Relaxed structures: K3ScH2F4

In K3ScH2F4, every Sc atom was replaced by Ga, In or Lu. Each began in the structure of K3ScH2F4, and the atoms and the lattice relaxed within its symmetry.

K3GaH2F4 (C2/m), unstable to distortion according to a learned potential, relaxed in PBEsol:
{"group": "C2/m", "cell": {"a": 9.689, "b": 6.382, "c": 6.281, "beta": 125.39}, "sites": [["F", "8j", 0.0455, 0.278, 0.7669], ["Ga", "2d", 0, 0.5, 0.5], ["H", "4i", 0.1959, 0.5, 0.6088], ["K", "2a", 0, 0, 0], ["K", "4i", 0.2394, 0.5, 0.2228]]}

K3GaH2F4 (C2/m), unstable to distortion according to a learned potential, relaxed in r2SCAN:
{"group": "C2/m", "cell": {"a": 9.696, "b": 6.367, "c": 6.294, "beta": 125.61}, "sites": [["F", "8j", 0.043, 0.2789, 0.7635], ["Ga", "2d", 0, 0.5, 0.5], ["H", "4i", 0.196, 0.5, 0.6129], ["K", "2a", 0, 0, 0], ["K", "4i", 0.2401, 0.5, 0.2266]]}

K3GaH2F4 (C2/m), unstable to distortion according to a learned potential, relaxed in r2SCAN+rVV10:
{"group": "C2/m", "cell": {"a": 9.569, "b": 6.323, "c": 6.272, "beta": 125.61}, "sites": [["F", "8j", 0.0426, 0.2787, 0.7633], ["Ga", "2d", 0, 0.5, 0.5], ["H", "4i", 0.1986, 0.5, 0.6138], ["K", "2a", 0, 0, 0], ["K", "4i", 0.2397, 0.5, 0.2289]]}

K3InH2F4 (C2/m), unstable to distortion according to a learned potential, relaxed in PBEsol:
{"group": "C2/m", "cell": {"a": 10.204, "b": 6.559, "c": 6.483, "beta": 124.72}, "sites": [["F", "8j", 0.0621, 0.2684, 0.791], ["H", "4i", 0.1999, 0.5, 0.5895], ["In", "2d", 0, 0.5, 0.5], ["K", "2a", 0, 0, 0], ["K", "4i", 0.2392, 0.5, 0.1994]]}

K3InH2F4 (C2/m), unstable to distortion according to a learned potential, relaxed in r2SCAN:
{"group": "C2/m", "cell": {"a": 10.155, "b": 6.554, "c": 6.506, "beta": 124.83}, "sites": [["F", "8j", 0.0599, 0.27, 0.788], ["H", "4i", 0.2021, 0.5, 0.5939], ["In", "2d", 0, 0.5, 0.5], ["K", "2a", 0, 0, 0], ["K", "4i", 0.2386, 0.5, 0.203]]}

K3InH2F4 (C2/m), unstable to distortion according to a learned potential, relaxed in r2SCAN+rVV10:
{"group": "C2/m", "cell": {"a": 9.81, "b": 6.524, "c": 6.501, "beta": 124.21}, "sites": [["F", "8j", 0.0577, 0.272, 0.7872], ["H", "4i", 0.2083, 0.5, 0.5955], ["In", "2d", 0, 0.5, 0.5], ["K", "2a", 0, 0, 0], ["K", "4i", 0.2337, 0.5, 0.2028]]}

K3LuH2F4 (C2/m), relaxed in PBEsol:
{"group": "C2/m", "cell": {"a": 11.035, "b": 6.355, "c": 6.374, "beta": 123.11}, "sites": [["F", "8j", 0.0702, 0.2679, 0.3511], ["H", "4i", 0.212, 0.5, 0.8313], ["K", "2a", 0, 0, 0], ["K", "4i", 0.2458, 0, 0.7125], ["Lu", "2d", 0, 0.5, 0.5]]}

K3LuH2F4 (C2/m), relaxed in r2SCAN:
{"group": "C2/m", "cell": {"a": 11.029, "b": 6.362, "c": 6.414, "beta": 123.06}, "sites": [["F", "8j", 0.0697, 0.2674, 0.3505], ["H", "4i", 0.2113, 0.5, 0.828], ["K", "2a", 0, 0, 0], ["K", "4i", 0.245, 0, 0.7118], ["Lu", "2d", 0, 0.5, 0.5]]}

K3LuH2F4 (C2/m), relaxed in r2SCAN+rVV10:
{"group": "C2/m", "cell": {"a": 10.913, "b": 6.313, "c": 6.396, "beta": 123.24}, "sites": [["F", "8j", 0.0698, 0.2661, 0.3499], ["H", "4i", 0.2132, 0.5, 0.8297], ["K", "2a", 0, 0, 0], ["K", "4i", 0.245, 0, 0.7144], ["Lu", "2d", 0, 0.5, 0.5]]}

K3LuH2F4 (C2/m), held on the lattice of K3ScH2F4, relaxed in HSE06:
{"group": "C2/m", "cell": {"a": 10.852, "b": 6.272, "c": 6.329, "beta": 122.87}, "sites": [["F", "8j", 0.0708, 0.265, 0.3492], ["H", "4i", 0.2132, 0.5, 0.8321], ["K", "2a", 0, 0, 0], ["K", "4i", 0.2451, 0, 0.7193], ["Lu", "2d", 0, 0.5, 0.5]]}

K3LuH2F4 (C2/m), held on the lattice of K3ScH2F4, relaxed in PBEsol:
{"group": "C2/m", "cell": {"a": 10.714, "b": 6.19, "c": 6.28, "beta": 122.65}, "sites": [["F", "8j", 0.0718, 0.2634, 0.3494], ["H", "4i", 0.2141, 0.5, 0.8322], ["K", "2a", 0, 0, 0], ["K", "4i", 0.2448, 0, 0.7204], ["Lu", "2d", 0, 0.5, 0.5]]}

K3LuH2F4 (C2/m), held on the lattice of K3ScH2F4, relaxed in r2SCAN:
{"group": "C2/m", "cell": {"a": 10.709, "b": 6.202, "c": 6.32, "beta": 122.65}, "sites": [["F", "8j", 0.0713, 0.263, 0.3491], ["H", "4i", 0.2133, 0.5, 0.8294], ["K", "2a", 0, 0, 0], ["K", "4i", 0.244, 0, 0.7201], ["Lu", "2d", 0, 0.5, 0.5]]}

K3LuH2F4 (C2/m), held on the lattice of K3ScH2F4, relaxed in r2SCAN+rVV10:
{"group": "C2/m", "cell": {"a": 10.607, "b": 6.157, "c": 6.3, "beta": 122.81}, "sites": [["F", "8j", 0.0717, 0.2618, 0.3489], ["H", "4i", 0.2148, 0.5, 0.831], ["K", "2a", 0, 0, 0], ["K", "4i", 0.2441, 0, 0.7226], ["Lu", "2d", 0, 0.5, 0.5]]}
